Computed properties of Pd2Au3Sb2Si3 (P2/m)

Pd2Au3Sb2Si3 was built from Pd2Au3In2Sn3 (P2/m; itself made from Au3In2 by substitution) by replacing Sn by Si, then replacing In by Cu, then replacing Cu by Sb.

The geometry is from PBEsol (Quantum ESPRESSO, 45 Ry cutoff) under symmetry constraints. Values from the machine-learned potential PET-OMat-S follow a separate relaxation.

Computing times, on virtual CPUs of a shared server
Method | k-points | One run
PBEsol (Quantum ESPRESSO) | 6×11×4 | 4.1 min on 8 CPUs
PET-OMat-S | n/a | under 1 s on 1 CPU
One run is the wall time to compute the 10-atom cell from scratch, at fixed geometry with those k-points, plus any analysis of its bands, orbitals and charges, which differs between methods.

A machine-learned potential finds that this structure, once disturbed, distorts and gains at least 74 meV per atom. The density of states is a broadened average over interpolated bands, and can be 20% or more from the value at the Fermi level itself.

Property | PBEsol | PET-OMat-S
Formation energy (eV/atom) | −0.063 | −0.035
Volume per atom (Å³) | 18.18 | 19.02
Density of states within 0.4 eV of E_F (states/eV per atom) | 0.35 | n/a

It has no band gap in PBEsol.

At 0 K, PET-OMat-S finds it unstable, with imaginary vibration at the zone centre (down to 46i cm⁻¹).

Monoclinic, P2/m (No. 10), with a = 6.385 Å, b = 2.970 Å, c = 9.840 Å, β = 103.0°
Pd 2m (0.504, 0, 0.285)
Sb 2n (0.140, 1/2, 0.762)
Si 2n (0.374, 1/2, 0.078), 1h (1/2, 1/2, 1/2)
Au 2m (0.177, 0, 0.442), 1a (0, 0, 0)